Relaxed structures: CsKCl2

In CsKCl2, a fraction x of the Cs atoms was replaced by Na. Every composition used one cell of 8 atoms with 2 of these sites, and the atoms and the lattice relaxed.

CsNaK2Cl4 (Amm2), unstable to distortion according to a learned potential, relaxed in PBEsol (VASP):
{"group": "Amm2", "cell": {"a": 6.019, "b": 4.086, "c": 20.609}, "sites": [["Cl", "2a", 0, 0, 0.1958], ["Cl", "2a", 0, 0, 0.9397], ["Cl", "2b", 0.5, 0, 0.0463], ["Cl", "2b", 0.5, 0, 0.8142], ["Cs", "2a", 0, 0, 0.5626], ["K", "2a", 0, 0, 0.8024], ["K", "2b", 0.5, 0, 0.1999], ["Na", "2b", 0.5, 0, 0.4391]]}

NaKCl2 (Cmcm), unstable to distortion according to a learned potential, relaxed in r2SCAN (VASP):
{"group": "Cmcm", "cell": {"a": 3.873, "b": 18.806, "c": 6.23}, "sites": [["Cl", "4c", 0, 0.043, 0.75], ["Cl", "4c", 0, 0.1772, 0.25], ["K", "4c", 0, 0.1959, 0.75], ["Na", "4c", 0, 0.4422, 0.75]]}

NaKCl2 (Cmcm), unstable to distortion according to a learned potential, relaxed in PBEsol (VASP):
{"group": "Cmcm", "cell": {"a": 3.872, "b": 18.737, "c": 6.165}, "sites": [["Cl", "4c", 0, 0.0438, 0.75], ["Cl", "4c", 0, 0.1781, 0.25], ["K", "4c", 0, 0.1963, 0.75], ["Na", "4c", 0, 0.4426, 0.75]]}
